Relaxed structures: Mo6C5

In Mo6C5, every Mo atom was replaced by Nb or W. Each began in the structure of Mo6C5, and the atoms and the lattice relaxed within its symmetry.

Nb6C5 (C2/m), relaxed in PBE (GPAW):
{"group": "C2/m", "cell": {"a": 5.486, "b": 9.481, "c": 5.472, "beta": 109.64}, "sites": [["C", "2d", 0, 0.5, 0.5], ["C", "4g", 0, 0.335, 0], ["C", "4h", 0, 0.1665, 0.5], ["Nb", "4i", 0.2358, 0.5, 0.2642], ["Nb", "8j", 0.2404, 0.3235, 0.7461]]}

Nb6C5 (C2/m), relaxed in LAK (VASP):
{"group": "C2/m", "cell": {"a": 5.567, "b": 9.62, "c": 5.552, "beta": 109.7}, "sites": [["C", "2d", 0, 0.5, 0.5], ["C", "4g", 0, 0.3352, 0], ["C", "4h", 0, 0.167, 0.5], ["Nb", "4i", 0.2356, 0.5, 0.2645], ["Nb", "8j", 0.2401, 0.3235, 0.7469]]}

W6C5 (C2/m), relaxed in PBE (GPAW):
{"group": "C2/m", "cell": {"a": 5.302, "b": 9.187, "c": 5.28, "beta": 109.4}, "sites": [["C", "2d", 0, 0.5, 0.5], ["C", "4g", 0, 0.3359, 0], ["C", "4h", 0, 0.1737, 0.5], ["W", "4i", 0.2387, 0, 0.7699], ["W", "8j", 0.2297, 0.1572, 0.2303]]}

W6C5 (C2/m), relaxed in LAK (VASP):
{"group": "C2/m", "cell": {"a": 5.305, "b": 9.207, "c": 5.28, "beta": 109.43}, "sites": [["C", "2d", 0, 0.5, 0.5], ["C", "4g", 0, 0.3355, 0], ["C", "4h", 0, 0.1732, 0.5], ["W", "4i", 0.2377, 0, 0.7736], ["W", "8j", 0.2268, 0.1555, 0.2287]]}

Nb6C5 (C2/m), held on the lattice of Mo6C5, relaxed in PBE (GPAW):
{"group": "C2/m", "cell": {"a": 5.355, "b": 9.328, "c": 5.313, "beta": 109.67}, "sites": [["C", "2d", 0, 0.5, 0.5], ["C", "4g", 0, 0.3357, 0], ["C", "4h", 0, 0.1673, 0.5], ["Nb", "4i", 0.2408, 0.5, 0.2593], ["Nb", "8j", 0.2447, 0.3266, 0.7478]]}

Nb6C5 (C2/m), held on the lattice of Mo6C5, relaxed in LAK (VASP):
{"group": "C2/m", "cell": {"a": 5.405, "b": 9.45, "c": 5.354, "beta": 109.88}, "sites": [["C", "2d", 0, 0.5, 0.5], ["C", "4g", 0, 0.336, 0], ["C", "4h", 0, 0.1677, 0.5], ["Nb", "4i", 0.2415, 0.5, 0.2589], ["Nb", "8j", 0.2455, 0.3272, 0.7486]]}
